Relaxed structures: Sn3Ge3Si2

In Sn3Ge3Si2, every Ge atom was replaced by C or Pb. Each began in the structure of Sn3Ge3Si2, and the atoms and the lattice relaxed within its symmetry.

Sn3C3Si2 (P3m1), relaxed in PBEsol (Quantum ESPRESSO):
{"group": "P3m1", "cell": {"a": 3.515, "c": 12.343}, "sites": [["C", "1a", 0, 0, 0.0882], ["C", "1a", 0, 0, 0.6097], ["C", "1c", "2/3", "1/3", 0.8466], ["Si", "1b", "1/3", "2/3", 0.1272], ["Si", "1b", "1/3", "2/3", 0.3167], ["Sn", "1a", 0, 0, 0.4336], ["Sn", "1a", 0, 0, 0.9076], ["Sn", "1c", "2/3", "1/3", 0.6704]]}

Sn3Pb3Si2 (P3m1), relaxed in PBEsol (Quantum ESPRESSO):
{"group": "P3m1", "cell": {"a": 4.491, "c": 14.964}, "sites": [["Pb", "1a", 0, 0, 0.1164], ["Pb", "1a", 0, 0, 0.5756], ["Pb", "1c", "2/3", "1/3", 0.8457], ["Si", "1b", "1/3", "2/3", 0.1727], ["Si", "1b", "1/3", "2/3", 0.3317], ["Sn", "1a", 0, 0, 0.382], ["Sn", "1a", 0, 0, 0.9231], ["Sn", "1c", "2/3", "1/3", 0.6528]]}
